Computed properties of Ba2Sn2Se3Te3 (Cm)

Ba2Sn2Se3Te3 was derived from Ca2Ge2Se3Te3 (Cm; itself made from Bi2Se3 by substitution) by replacing Ge by Sn, then replacing Ca by Ba.

The geometry is from PBEsol (GPAW, 550 eV cutoff) under symmetry constraints. Values from the machine-learned potential MACE-MPA-0 and LDA (VASP) follow a separate relaxation.

Computing times, on virtual CPUs of a shared server
Method | k-points | One run
PBEsol (GPAW) | 6×4×6 | 4 min on 8 CPUs
LDA (VASP) | 6×4×6 | not given
SCAN (VASP) | 6×4×6 | not given
MACE-MPA-0 | n/a | under 1 s on 1 CPU
One run is the wall time to compute the 10-atom cell from scratch, at fixed geometry with those k-points, plus any analysis of its bands, orbitals and charges, which differs between methods.

A machine-learned potential finds that this structure, once disturbed, distorts and gains at least 9 meV per atom. The density of states is a broadened average over interpolated bands, and can be 20% or more from the value at the Fermi level itself.

Property | PBEsol | MACE-MPA-0 | LDA
Formation energy (eV/atom) | −0.797 | −0.837 | −0.799
Volume per atom (Å³) | 33.54 | 36.07 | 32.83
Density of states at E_F (states/eV per atom) | 0.18 | n/a | 0.18

It has no band gap in PBEsol, and the states at the Fermi level are mainly Se p, Te p and Sn p. Local-orbital PBE in the program CP2K has no result, as it relaxes the parent to another structure.

At 0 K, MACE-MPA-0 finds it unstable, with imaginary vibration at the zone centre (down to 46i cm⁻¹).

data_Ba2Sn2Se3Te3
_symmetry_space_group_name_H-M 'Cm'
_symmetry_Int_Tables_number 8
_cell_length_a 16.655
_cell_length_b 5.3
_cell_length_c 7.75
_cell_angle_alpha 90
_cell_angle_beta 101.31
_cell_angle_gamma 90
loop_
_atom_site_label
_atom_site_fract_x
_atom_site_fract_y
_atom_site_fract_z
Ba1 0.8716 0 0.5889
Ba2 0.1226 0 0.439
Sn1 0.5904 0 0.8836
Sn2 0.4067 0 0.0889
Se1 0.2961 0 0.7383
Se2 0.1704 0 0.863
Se3 0.8391 0 0.149
Te1 0.0062 0 0.9985
Te2 0.4958 0 0.4935
Te3 0.701 0 0.2573